Relaxed structures: InP

In InP, a fraction x of the P atoms was replaced by As. Every composition used one cell of 12 atoms with 6 of these sites, and the atoms and the lattice relaxed.

InP (P63mc), relaxed in SOGGA (VASP):
{"group": "P6_3mc", "cell": {"a": 4.135, "c": 6.783}, "sites": [["In", "2b", "1/3", "2/3", 0.4997], ["P", "2b", "1/3", "2/3", 0.8744]]}

In6AsP5 (P31m), relaxed in PBEsol (VASP):
{"group": "P31m", "cell": {"a": 7.228, "c": 6.85}, "sites": [["As", "1a", 0, 0, 0.3736], ["In", "1a", 0, 0, 0.9893], ["In", "2b", "1/3", "2/3", 0.0013], ["In", "3c", 0, 0.6587, 0.5022], ["P", "2b", "1/3", "2/3", 0.3741], ["P", "3c", 0, 0.6641, 0.8748]]}

In3As2P (Cmc21), relaxed in r2SCAN (VASP):
{"group": "Cmc2_1", "cell": {"a": 12.786, "b": 7.382, "c": 7.0}, "sites": [["As", "8b", 0.1654, 0.1677, 0.6259], ["In", "4a", 0, 0.3407, 0.4926], ["In", "8b", 0.1629, 0.1707, 0.004], ["P", "4a", 0, 0.3361, 0.1254]]}

In3As2P (Cmc21), relaxed in SOGGA (VASP):
{"group": "Cmc2_1", "cell": {"a": 12.692, "b": 7.329, "c": 6.944}, "sites": [["As", "8b", 0.1653, 0.1677, 0.8742], ["In", "4a", 0, 0.341, 0.0079], ["In", "8b", 0.1627, 0.171, 0.4956], ["P", "4a", 0, 0.3365, 0.3748]]}

In6As5P (P31m), relaxed in PBEsol (VASP):
{"group": "P31m", "cell": {"a": 7.4, "c": 7.022}, "sites": [["As", "2b", "1/3", "2/3", 0.8745], ["As", "3c", 0, 0.3306, 0.3737], ["In", "1a", 0, 0, 0.5104], ["In", "2b", "1/3", "2/3", 0.4984], ["In", "3c", 0, 0.3254, 0.9974], ["P", "1a", 0, 0, 0.8749]]}
